Relaxed structures: SnGe11

In SnGe11, one Sn atom in 4 was replaced by In, Sb or Bi. All runs used one cell of 48 atoms, in which the atoms and the lattice relaxed.

SnGe11 (Cm), relaxed in r2SCAN:
{"group": "Cm", "cell": {"a": 17.749, "b": 4.065, "c": 8.138, "beta": 103.24}, "sites": [["Ge", "2a", 0.0822, 0.5, 0.0417], ["Ge", "2a", 0.0925, 0.5, 0.5452], ["Ge", "2a", 0.1672, 0.5, 0.8382], ["Ge", "2a", 0.1698, 0.5, 0.33], ["Ge", "2a", 0.248, 0, 0.8775], ["Ge", "2a", 0.2521, 0, 0.3728], ["Ge", "2a", 0.3302, 0, 0.6699], ["Ge", "2a", 0.3327, 0, 0.1617], ["Ge", "2a", 0.4122, 0.5, 0.7171], ["Ge", "2a", 0.4135, 0.5, 0.1959], ["Ge", "2a", 0.4993, 0.5, 0.9997], ["Sn", "2a", 0.0003, 0, 0.5003]]}

SnGe11 (Cm), relaxed in PBEsol:
{"group": "Cm", "cell": {"a": 17.743, "b": 4.063, "c": 8.135, "beta": 103.26}, "sites": [["Ge", "2a", 0.0006, 0, 0.0003], ["Ge", "2a", 0.0865, 0, 0.8042], ["Ge", "2a", 0.0879, 0, 0.2828], ["Ge", "2a", 0.1672, 0.5, 0.8382], ["Ge", "2a", 0.1699, 0.5, 0.3302], ["Ge", "2a", 0.2479, 0.5, 0.6272], ["Ge", "2a", 0.2521, 0.5, 0.1225], ["Ge", "2a", 0.3302, 0, 0.6703], ["Ge", "2a", 0.3328, 0, 0.1616], ["Ge", "2a", 0.4074, 0, 0.4549], ["Ge", "2a", 0.4178, 0, 0.9583], ["Sn", "2a", 0.4998, 0.5, 0.4996]]}

In substituting for Sn in SnGe11 (Cm), 1 in 4, relaxed in r2SCAN:
48
Lattice="-8.8973 6.0731 -0.0029 -7.0271 -2.0247 -7.9323 -1.8676 -8.0932 7.9253" pbc="T T T"
Ge -10.296 0.007 -6.641
Ge -6.002 -2.025 -5.677
Ge -13.511 2.039 -5.328
Ge -9.543 -4.006 -4.331
Ge -9.543 -0.038 -4.326
Sn -7.971 -6.042 -3.975
In -7.929 -2.022 -3.966
Sn -7.972 1.997 -3.971
Ge -12.687 -2.019 -2.96
Ge -3.799 -0.001 -2.96
Ge -12.705 2.03 -2.961
Ge -11.3 -4.053 -2.629
Ge -11.302 0.015 -2.626
Ge -11.301 4.048 -2.615
Ge -6.993 -6.063 -1.562
Ge -6.998 -2.02 -1.573
Ge -6.994 2.015 -1.557
Ge -5.626 -4.032 -1.277
Ge -14.515 -2.018 -1.292
Ge -5.618 -0.012 -1.272
Ge -10.276 -8.102 -0.332
Ge -10.276 -4.041 -0.341
Ge -10.276 -0.001 -0.341
Ge -10.283 4.054 -0.328
Ge -8.883 -6.071 -0.004
Ge -17.762 -4.047 0.002
Ge -8.866 -2.02 -0.004
Ge -8.884 2.027 -0.001
Ge -13.537 -6.074 0.954
Ge -4.644 -4.057 0.965
Ge -13.532 -2.015 0.961
Ge -4.636 0.008 0.971
Ge -12.169 -4.048 1.269
Ge -3.282 -2.031 1.289
Ge -12.16 0.004 1.275
Ge -7.864 -6.081 2.238
Ge -7.862 -2.022 2.239
Ge -7.864 2.035 2.241
Ge -6.482 -8.108 2.601
Ge -6.49 -4.051 2.614
Ge -6.487 0.006 2.616
Ge -11.403 -4.05 3.596
Ge -11.399 0.005 3.601
Sn -9.823 -2.023 3.957
Ge -5.667 -4.051 4.97
Ge -4.269 -6.072 5.315
Ge -8.862 -2.021 6.368
Ge -7.492 -4.049 6.638

In substituting for Sn in SnGe11 (Cm), 1 in 4, relaxed in PBEsol:
48
Lattice="-8.8948 6.071 -0.0022 -7.0251 -2.025 -7.9301 -1.8666 -8.0889 7.9212" pbc="T T T"
Ge -10.291 0.006 -6.64
Ge -6 -2.026 -5.675
Ge -13.505 2.037 -5.326
Ge -9.539 -3.999 -4.329
Ge -9.539 -0.045 -4.322
Sn -7.969 -6.039 -3.977
In -7.923 -2.022 -3.966
Sn -7.97 1.994 -3.97
Ge -12.683 -2.019 -2.959
Ge -3.799 -0.001 -2.959
Ge -12.703 2.03 -2.96
Ge -11.297 -4.052 -2.626
Ge -11.3 0.016 -2.623
Ge -11.3 4.046 -2.611
Ge -6.993 -6.06 -1.563
Ge -6.998 -2.019 -1.575
Ge -6.993 2.014 -1.557
Ge -5.626 -4.031 -1.278
Ge -14.512 -2.017 -1.293
Ge -5.617 -0.012 -1.273
Ge -10.271 -8.099 -0.334
Ge -10.273 -4.039 -0.343
Ge -10.272 -0.001 -0.342
Ge -10.28 4.053 -0.328
Ge -8.882 -6.068 -0.005
Ge -17.759 -4.046 0.001
Ge -8.865 -2.019 -0.004
Ge -8.884 2.026 0
Ge -13.531 -6.072 0.952
Ge -4.642 -4.056 0.964
Ge -13.527 -2.014 0.96
Ge -4.633 0.008 0.971
Ge -12.164 -4.046 1.265
Ge -3.28 -2.031 1.287
Ge -12.155 0.004 1.273
Ge -7.861 -6.079 2.236
Ge -7.858 -2.02 2.237
Ge -7.86 2.034 2.24
Ge -6.479 -8.105 2.6
Ge -6.487 -4.05 2.613
Ge -6.484 0.007 2.616
Ge -11.401 -4.048 3.595
Ge -11.397 0.006 3.6
Sn -9.818 -2.022 3.954
Ge -5.665 -4.049 4.968
Ge -4.269 -6.069 5.315
Ge -8.86 -2.018 6.365
Ge -7.491 -4.046 6.633

Sb substituting for Sn in SnGe11 (Cm), 1 in 4, relaxed in r2SCAN:
48
Lattice="-8.8902 6.1154 -0.0066 -7.0214 -2.0341 -7.9455 -1.8643 -8.1519 7.9424" pbc="T T T"
Ge -10.302 -0.007 -6.684
Ge -5.954 -2.035 -5.733
Ge -13.508 2.024 -5.319
Ge -9.533 -4.107 -4.337
Ge -9.536 0.036 -4.342
Sb -7.961 -2.035 -3.981
Sn -16.826 -0.005 -3.977
Ge -12.686 -2.036 -2.971
Ge -3.775 0.002 -2.964
Ge -12.66 2.04 -2.972
Ge -11.301 -4.06 -2.609
Ge -11.3 -0.012 -2.61
Ge -11.29 4.079 -2.629
Ge -6.984 2.049 -1.553
Ge -6.982 -6.116 -1.547
Ge -6.972 -2.038 -1.519
Ge -5.598 -4.09 -1.292
Ge -14.503 -2.037 -1.286
Ge -5.608 0.018 -1.302
Ge -10.271 -8.141 -0.345
Ge -10.275 -4.079 -0.332
Ge -10.277 0.007 -0.333
Ge -10.27 4.072 -0.347
Ge -8.879 -6.11 0.002
Ge -8.902 -2.036 0.003
Ge -8.88 2.039 -0.003
Ge -13.524 -6.105 0.972
Ge -4.636 -4.068 0.978
Ge -13.527 -2.04 0.967
Ge -4.65 -0.006 0.966
Ge -12.162 -4.072 1.283
Ge -3.271 -2.027 1.265
Ge -12.17 0.003 1.279
Ge -7.847 -6.104 2.235
Ge -7.853 -2.038 2.237
Ge -7.852 2.032 2.232
Ge -6.481 -8.132 2.63
Ge -6.486 -4.068 2.62
Ge -6.491 -0.003 2.617
Ge -11.381 -4.077 3.606
Ge -11.387 0.008 3.604
Sn -9.803 -6.101 3.967
Sn -9.827 -2.033 3.964
Ge -5.647 -4.072 4.973
Ge -4.269 -6.107 5.318
Ge -8.849 -2.038 6.388
Ge -7.471 -4.07 6.657
Ge -1.874 -8.15 7.933

Sb substituting for Sn in SnGe11 (Cm), 1 in 4, relaxed in PBEsol:
48
Lattice="-8.8837 6.1118 -0.0066 -7.0157 -2.032 -7.9394 -1.8627 -8.1465 7.9369" pbc="T T T"
Ge -10.295 -0.007 -6.68
Ge -5.949 -2.033 -5.729
Ge -13.497 2.024 -5.313
Ge -9.526 -4.105 -4.333
Ge -9.529 0.038 -4.339
Sb -7.954 -2.032 -3.978
Sn -16.809 -0.004 -3.973
Ge -12.678 -2.034 -2.969
Ge -3.772 0.003 -2.962
Ge -12.649 2.039 -2.97
Ge -11.293 -4.056 -2.605
Ge -11.292 -0.013 -2.606
Ge -11.282 4.078 -2.625
Ge -6.978 2.048 -1.551
Ge -6.976 -6.112 -1.544
Ge -6.967 -2.037 -1.518
Ge -5.593 -4.086 -1.292
Ge -14.492 -2.035 -1.285
Ge -5.605 0.018 -1.303
Ge -10.263 -8.134 -0.345
Ge -10.267 -4.076 -0.332
Ge -10.27 0.007 -0.332
Ge -10.262 4.069 -0.348
Ge -8.874 -6.105 0.002
Ge -8.898 -2.034 0.002
Ge -8.876 2.038 -0.003
Ge -13.513 -6.099 0.973
Ge -4.631 -4.064 0.978
Ge -13.516 -2.039 0.967
Ge -4.647 -0.007 0.965
Ge -12.151 -4.068 1.282
Ge -3.266 -2.024 1.263
Ge -12.161 0.004 1.277
Ge -7.839 -6.099 2.233
Ge -7.846 -2.036 2.235
Ge -7.845 2.031 2.23
Ge -6.475 -8.126 2.63
Ge -6.479 -4.064 2.619
Ge -6.486 -0.003 2.616
Ge -11.373 -4.074 3.605
Ge -11.379 0.009 3.602
Sn -9.792 -6.097 3.965
Sn -9.817 -2.031 3.961
Ge -5.643 -4.069 4.969
Ge -4.267 -6.102 5.317
Ge -8.843 -2.037 6.385
Ge -7.465 -4.067 6.652
Ge -1.875 -8.145 7.927

Bi substituting for Sn in SnGe11 (Cm), 1 in 4, relaxed in r2SCAN:
48
Lattice="-8.9076 6.1215 -0.0059 -7.0352 -2.0371 -7.9576 -1.8687 -8.1599 7.954" pbc="T T T"
Ge -10.321 0.001 -6.697
Ge -5.911 -2.038 -5.786
Ge -13.518 2.022 -5.334
Ge -9.594 -4.157 -4.352
Ge -9.594 0.085 -4.353
Bi -7.969 -2.036 -3.986
Ge -12.712 -2.038 -2.976
Ge -3.782 -0.001 -2.968
Ge -12.695 2.05 -2.972
Ge -11.338 -4.075 -2.611
Ge -11.335 -0.002 -2.61
Ge -11.309 4.083 -2.632
Ge -7.001 -6.123 -1.553
Ge -7.001 2.047 -1.554
Ge -6.964 -2.038 -1.459
Ge -5.612 -4.098 -1.284
Ge -14.532 -2.038 -1.289
Ge -5.61 0.022 -1.289
Ge -10.287 -8.152 -0.345
Ge -10.295 -4.084 -0.334
Ge -10.294 0.009 -0.333
Ge -10.291 4.076 -0.344
Ge -8.896 -6.117 0
Ge -8.92 -2.037 0.017
Ge -8.897 2.041 -0.002
Ge -13.547 -6.113 0.961
Ge -4.647 -4.084 0.979
Ge -13.543 -2.036 0.963
Ge -4.653 0.001 0.977
Ge -12.187 -4.077 1.283
Ge -3.289 -2.038 1.262
Ge -12.185 0.004 1.283
Ge -7.864 -6.115 2.238
Ge -7.869 -2.041 2.249
Ge -7.87 2.038 2.237
Ge -6.478 -8.136 2.625
Ge -6.499 -4.076 2.623
Ge -6.506 -0.001 2.621
Ge -11.405 -4.076 3.61
Ge -11.409 0 3.612
Sn -9.824 -6.099 3.974
Sn -9.847 -2.037 3.969
Sn -9.83 2.023 3.973
Ge -5.669 -4.084 4.984
Ge -4.277 -6.115 5.327
Ge -8.865 -2.039 6.387
Ge -7.494 -4.077 6.664
Ge -10.775 -2.038 7.926

Bi substituting for Sn in SnGe11 (Cm), 1 in 4, relaxed in PBEsol:
48
Lattice="-8.9003 6.1182 -0.0063 -7.0291 -2.0349 -7.9513 -1.8663 -8.155 7.9481" pbc="T T T"
Ge -10.312 0.002 -6.694
Ge -5.907 -2.036 -5.782
Ge -13.506 2.021 -5.328
Ge -9.585 -4.156 -4.348
Ge -9.586 0.088 -4.349
Bi -7.963 -2.034 -3.984
Ge -12.703 -2.036 -2.975
Ge -3.779 0 -2.965
Ge -12.684 2.049 -2.97
Ge -11.329 -4.07 -2.606
Ge -11.327 -0.002 -2.606
Ge -11.301 4.081 -2.628
Ge -6.994 -6.119 -1.55
Ge -6.995 2.047 -1.552
Ge -6.959 -2.037 -1.458
Ge -5.607 -4.096 -1.285
Ge -14.52 -2.036 -1.289
Ge -5.606 0.023 -1.291
Ge -10.278 -8.145 -0.345
Ge -10.286 -4.082 -0.334
Ge -10.286 0.01 -0.333
Ge -10.282 4.073 -0.345
Ge -8.89 -6.113 0
Ge -8.917 -2.035 0.016
Ge -8.892 2.041 -0.002
Ge -13.534 -6.107 0.961
Ge -4.641 -4.08 0.978
Ge -13.531 -2.035 0.962
Ge -4.649 0.001 0.976
Ge -12.175 -4.073 1.281
Ge -3.285 -2.035 1.259
Ge -12.174 0.004 1.28
Ge -7.855 -6.109 2.235
Ge -7.861 -2.04 2.245
Ge -7.861 2.036 2.234
Ge -6.471 -8.13 2.626
Ge -6.492 -4.073 2.622
Ge -6.5 -0.001 2.619
Ge -11.395 -4.074 3.608
Ge -11.401 0.001 3.609
Sn -9.811 -6.094 3.971
Sn -9.836 -2.034 3.965
Sn -9.818 2.021 3.97
Ge -5.664 -4.081 4.98
Ge -4.275 -6.111 5.325
Ge -8.858 -2.038 6.383
Ge -7.488 -4.073 6.658
Ge -10.77 -2.036 7.92
